Computed properties of NiAgAl2 (R3m)

The starting structure is that of Al (Fm-3m), with 1/4 of the Al replaced by Ni and 1/4 of the Al replaced by Ag in one ordered arrangement.

How was it computed?
The geometry is from PBE (VASP, 450 eV cutoff) under symmetry constraints. Values from the machine-learned potential MACE-MPA-0 follow a separate relaxation.

Computing times, on virtual CPUs of a shared server
Method | k-points | One run
PBE (VASP) | 15×15×15 | 2.6 min on 1 CPU
r2SCAN (VASP) | 15×15×15 | 6.8 min on 2 CPUs
MACE-MPA-0 | n/a | under 1 s on 1 CPU
One run is the wall time to compute the 4-atom cell from scratch, at fixed geometry with those k-points, plus any analysis of its bands, orbitals and charges, which differs between methods.

The density of states is a broadened average over interpolated bands, and can be 20% or more from the value at the Fermi level itself. The properties listed below are for a state with no moment on Ni. The Fermi velocity is from interpolated bands, which at times puts it 10 to 20% too low.

Where are the atoms?
The crystal is trigonal (R3m). Its primitive cell in extended XYZ format, in Å:
4
Lattice="1.4265 2.4708 0 -1.4265 2.4708 0 0 -1.6472 8.5537" pbc="T T T"
Al 0 0 6.624
Al 0 1.647 4.309
Ni 0 3.294 8.403
Ag 0 3.294 2.049

What does the calculation predict?
Formation energy (eV/atom): PBE gives −0.077, MACE-MPA-0 gives −0.081
Volume per atom (Å³): PBE gives 15.07, MACE-MPA-0 gives 15.05
Bulk modulus (GPa): MACE-MPA-0 gives 103
Density of states at E_F (states/eV per atom): PBE gives 0.50
Mean Fermi velocity (10⁵ m/s): PBE gives 5.3

It has no band gap in PBE.

What is known of its stability?
At 0 K, MACE-MPA-0 finds no imaginary vibration in a supercell of 64 atoms.